Relaxed structures: GdErV2O8

In GdErV2O8, every Er atom was replaced by Y, La or Bi. Each began in the structure of GdErV2O8, and the atoms and the lattice relaxed within its symmetry.

GdYV2O8 (I-4m2), spin-polarized, relaxed in PBE:
{"group": "I-4m2", "cell": {"a": 7.235, "c": 6.341}, "sites": [["Gd", "2b", 0, 0, 0.5], ["O", "8i", 0, 0.1843, 0.8285], ["O", "8i", 0, 0.3181, 0.4244], ["V", "2a", 0, 0, 0], ["V", "2c", 0, 0.5, 0.25], ["Y", "2d", 0, 0.5, 0.75]]}

LaGdV2O8 (I-4m2), held on the lattice of GdErV2O8, spin-polarized, relaxed in PBE:
{"group": "I-4m2", "cell": {"a": 7.227, "c": 6.33}, "sites": [["Gd", "2b", 0, 0, 0.5], ["La", "2d", 0, 0.5, 0.75], ["O", "8i", 0, 0.1791, 0.8253], ["O", "8i", 0, 0.3138, 0.416], ["V", "2a", 0, 0, 0], ["V", "2c", 0, 0.5, 0.25]]}
